Relaxed structures: MoPt5

In MoPt5, every Mo atom was replaced by Ta, W or Re. Each began in the structure of MoPt5, and the atoms and the lattice relaxed within its symmetry.

MoPt5 (P-62m), relaxed in r2SCAN-L (VASP):
{"group": "P-62m", "cell": {"a": 4.849, "c": 4.599}, "sites": [["Mo", "1a", 0, 0, 0], ["Pt", "2c", "1/3", "2/3", 0], ["Pt", "3g", 0, 0.6721, 0.5]]}

TaPt5 (P-62m), relaxed in r2SCAN (VASP):
{"group": "P-62m", "cell": {"a": 4.87, "c": 4.547}, "sites": [["Pt", "2c", "1/3", "2/3", 0], ["Pt", "3g", 0, 0.6651, 0.5], ["Ta", "1a", 0, 0, 0]]}

TaPt5 (P-62m), relaxed in PBEsol (GPAW):
{"group": "P-62m", "cell": {"a": 4.842, "c": 4.521}, "sites": [["Pt", "2c", "1/3", "2/3", 0], ["Pt", "3g", 0, 0.6646, 0.5], ["Ta", "1a", 0, 0, 0]]}

TaPt5 (P-62m), relaxed in r2SCAN-L (VASP):
{"group": "P-62m", "cell": {"a": 4.902, "c": 4.573}, "sites": [["Pt", "2c", "1/3", "2/3", 0], ["Pt", "3g", 0, 0.6661, 0.5], ["Ta", "1a", 0, 0, 0]]}

WPt5 (P-62m), relaxed in PBEsol (GPAW):
{"group": "P-62m", "cell": {"a": 4.795, "c": 4.533}, "sites": [["Pt", "2c", "1/3", "2/3", 0], ["Pt", "3g", 0, 0.6717, 0.5], ["W", "1a", 0, 0, 0]]}

WPt5 (P-62m), relaxed in r2SCAN-L (VASP):
{"group": "P-62m", "cell": {"a": 4.857, "c": 4.586}, "sites": [["Pt", "2c", "1/3", "2/3", 0], ["Pt", "3g", 0, 0.6729, 0.5], ["W", "1a", 0, 0, 0]]}

RePt5 (P-62m), relaxed in PBEsol (GPAW):
{"group": "P-62m", "cell": {"a": 4.751, "c": 4.578}, "sites": [["Pt", "2c", "1/3", "2/3", 0], ["Pt", "3g", 0, 0.6753, 0.5], ["Re", "1a", 0, 0, 0]]}

RePt5 (P-62m), relaxed in r2SCAN-L (VASP):
{"group": "P-62m", "cell": {"a": 4.811, "c": 4.636}, "sites": [["Pt", "2c", "1/3", "2/3", 0], ["Pt", "3g", 0, 0.6763, 0.5], ["Re", "1a", 0, 0, 0]]}
